Relaxed structures: CoNiSi4

One point defect at a time was put into CoNiSi4: Co vacancy; Si-on-Ni antisite; Co-on-Ni antisite. The perfect cell has 24 atoms. Its lattice was held, and the atoms relaxed.

A neutral Co vacancy in CoNiSi4 (P4/mmm), 24-atom cell, relaxed in PBE (VASP):
{"group": "Fmm2", "cell": {"a": 10.731, "b": 10.782, "c": 10.782}, "sites": [["Co", "4a", 0, 0, 0.9969], ["Co", "8c", 0, 0.2373, 0.2568], ["Ni", "8b", 0.25, 0.25, 0.4997], ["Ni", "8d", 0.2381, 0, 0.7413], ["Si", "16e", 0.1158, 0.1301, 0.6227], ["Si", "16e", 0.1212, 0.1273, 0.8738], ["Si", "16e", 0.1239, 0.1218, 0.1239], ["Si", "16e", 0.1274, 0.1162, 0.3774]]}

A neutral Si-on-Ni antisite in CoNiSi4 (P4/mmm), 24-atom cell, relaxed in PBE (VASP):
{"group": "I4/mmm", "cell": {"a": 7.624, "c": 10.731}, "sites": [["Co", "8f", 0.25, 0.25, 0.25], ["Ni", "2b", 0, 0, 0.5], ["Ni", "4c", 0, 0.5, 0], ["Si", "2a", 0, 0, 0], ["Si", "16n", 0, 0.2476, 0.3744], ["Si", "16n", 0, 0.26, 0.132]]}

A neutral Co-on-Ni antisite in CoNiSi4 (P4/mmm), 24-atom cell, relaxed in PBE (VASP):
{"group": "I4/mmm", "cell": {"a": 7.624, "c": 10.731}, "sites": [["Co", "2a", 0, 0, 0], ["Co", "8f", 0.25, 0.25, 0.25], ["Ni", "2b", 0, 0, 0.5], ["Ni", "4c", 0, 0.5, 0], ["Si", "16n", 0, 0.2471, 0.1257], ["Si", "16n", 0, 0.2509, 0.3726]]}
